Relaxed structures: CsCuCl3

Biaxial strain was applied to CsCuCl3 in the (001) plane. Positive strain is tensile. The atoms and the rest of the lattice relaxed, so that the only stress is the imposed one.

CsCuCl3 (C2221), relaxed in BLYP+D3 (SIESTA):
{"group": "C222_1", "cell": {"a": 7.516, "b": 12.5, "c": 12.336}, "sites": [["Cl", "4a", 0.0181, 0.5, 0], ["Cl", "4b", 0, 0.1956, 0.25], ["Cl", "8c", 0.1956, 0.265, 0.4861], ["Cl", "8c", 0.2392, 0.4241, 0.2214], ["Cs", "4a", 0.0234, 0, 0], ["Cs", "4b", 0, 0.3221, 0.75], ["Cu", "8c", 0.0179, 0.3444, 0.1184]]}

CsCuCl3 (C2221), -1% biaxial strain in the (001) plane, relaxed in PBEsol (VASP):
{"group": "C222_1", "cell": {"a": 7.161, "b": 11.876, "c": 11.914}, "sites": [["Cl", "4a", 0.0147, 0.5, 0.5], ["Cl", "4b", 0, 0.1983, 0.75], ["Cl", "8c", 0.1987, 0.2651, 0.987], ["Cl", "8c", 0.2402, 0.4276, 0.7199], ["Cs", "4a", 0.0204, 0, 0.5], ["Cs", "4b", 0, 0.3201, 0.25], ["Cu", "8c", 0.0148, 0.3461, 0.6197]]}

CsCuCl3 (C2221), -1% biaxial strain in the (001) plane, relaxed in BLYP+D3 (SIESTA):
{"group": "C222_1", "cell": {"a": 7.441, "b": 12.374, "c": 12.405}, "sites": [["Cl", "4a", 0.0193, 0.5, 0.5], ["Cl", "4b", 0, 0.1942, 0.75], ["Cl", "8c", 0.1968, 0.2638, 0.9857], ["Cl", "8c", 0.2408, 0.4247, 0.7215], ["Cs", "4a", 0.0244, 0, 0.5], ["Cs", "4b", 0, 0.3221, 0.25], ["Cu", "8c", 0.0187, 0.3438, 0.6185]]}

CsCuCl3 (C2221), -0.5% biaxial strain in the (001) plane, relaxed in PBEsol (VASP):
{"group": "C222_1", "cell": {"a": 7.197, "b": 11.936, "c": 11.89}, "sites": [["Cl", "4a", 0.0138, 0.5, 0], ["Cl", "4b", 0, 0.1994, 0.25], ["Cl", "8c", 0.1981, 0.2658, 0.4871], ["Cl", "8c", 0.2393, 0.4275, 0.2195], ["Cs", "4a", 0.0202, 0, 0], ["Cs", "4b", 0, 0.32, 0.75], ["Cu", "8c", 0.0142, 0.3467, 0.1197]]}

CsCuCl3 (C2221), -0.5% biaxial strain in the (001) plane, relaxed in BLYP+D3 (SIESTA):
{"group": "C222_1", "cell": {"a": 7.479, "b": 12.437, "c": 12.37}, "sites": [["Cl", "4a", 0.0187, 0.5, 0], ["Cl", "4b", 0, 0.1949, 0.25], ["Cl", "8c", 0.1962, 0.2644, 0.4859], ["Cl", "8c", 0.24, 0.4244, 0.2214], ["Cs", "4a", 0.024, 0, 0], ["Cs", "4b", 0, 0.3222, 0.75], ["Cu", "8c", 0.0183, 0.3441, 0.1185]]}

CsCuCl3 (C2221), +0.5% biaxial strain in the (001) plane, relaxed in PBEsol (VASP):
{"group": "C222_1", "cell": {"a": 7.27, "b": 12.056, "c": 11.829}, "sites": [["Cl", "4a", 0.0116, 0.5, 0.5], ["Cl", "4b", 0, 0.2013, 0.75], ["Cl", "8c", 0.1974, 0.2674, 0.9873], ["Cl", "8c", 0.2376, 0.4272, 0.7188], ["Cs", "4a", 0.0197, 0, 0.5], ["Cs", "4b", 0, 0.3201, 0.25], ["Cu", "8c", 0.0127, 0.3477, 0.6197]]}

CsCuCl3 (C2221), +0.5% biaxial strain in the (001) plane, relaxed in BLYP+D3 (SIESTA):
{"group": "C222_1", "cell": {"a": 7.554, "b": 12.562, "c": 12.305}, "sites": [["Cl", "4a", 0.0173, 0.5, 0.5], ["Cl", "4b", 0, 0.1963, 0.75], ["Cl", "8c", 0.1951, 0.2656, 0.9862], ["Cl", "8c", 0.2384, 0.4239, 0.7212], ["Cs", "4a", 0.0229, 0, 0.5], ["Cs", "4b", 0, 0.322, 0.25], ["Cu", "8c", 0.0174, 0.3448, 0.6184]]}

CsCuCl3 (C2221), +1% biaxial strain in the (001) plane, relaxed in PBEsol (VASP):
{"group": "C222_1", "cell": {"a": 7.306, "b": 12.116, "c": 11.813}, "sites": [["Cl", "4a", 0.0109, 0.5, 0], ["Cl", "4b", 0, 0.2025, 0.25], ["Cl", "8c", 0.1966, 0.2682, 0.4874], ["Cl", "8c", 0.2368, 0.4272, 0.2184], ["Cs", "4a", 0.0196, 0, 0], ["Cs", "4b", 0, 0.3199, 0.75], ["Cu", "8c", 0.0121, 0.3483, 0.1197]]}

CsCuCl3 (C2221), +1% biaxial strain in the (001) plane, relaxed in BLYP+D3 (SIESTA):
{"group": "C222_1", "cell": {"a": 7.592, "b": 12.624, "c": 12.273}, "sites": [["Cl", "4a", 0.0167, 0.5, 0.5], ["Cl", "4b", 0, 0.1969, 0.75], ["Cl", "8c", 0.1945, 0.2663, 0.9863], ["Cl", "8c", 0.2377, 0.4236, 0.721], ["Cs", "4a", 0.0224, 0, 0.5], ["Cs", "4b", 0, 0.322, 0.25], ["Cu", "8c", 0.0169, 0.3452, 0.6184]]}

CsCuCl3 (C2221), +1% biaxial strain in the (001) plane, other dimensions held, relaxed in PBEsol (VASP):
{"group": "C222_1", "cell": {"a": 7.306, "b": 12.116, "c": 11.863}, "sites": [["Cl", "4a", 0.011, 0.5, 0], ["Cl", "4b", 0, 0.2031, 0.25], ["Cl", "8c", 0.1962, 0.2683, 0.487], ["Cl", "8c", 0.2367, 0.4277, 0.218], ["Cs", "4a", 0.0194, 0, 0], ["Cs", "4b", 0, 0.3195, 0.75], ["Cu", "8c", 0.0121, 0.3486, 0.1197]]}

CsCuCl3 (C2221), +1% biaxial strain in the (001) plane, other dimensions held, relaxed in BLYP+D3 (SIESTA):
{"group": "C222_1", "cell": {"a": 7.592, "b": 12.624, "c": 12.336}, "sites": [["Cl", "4a", 0.0175, 0.5, 0.5], ["Cl", "4b", 0, 0.1976, 0.75], ["Cl", "8c", 0.1934, 0.2664, 0.9858], ["Cl", "8c", 0.238, 0.4239, 0.7205], ["Cs", "4a", 0.0231, 0, 0.5], ["Cs", "4b", 0, 0.3219, 0.25], ["Cu", "8c", 0.0174, 0.3455, 0.6184]]}
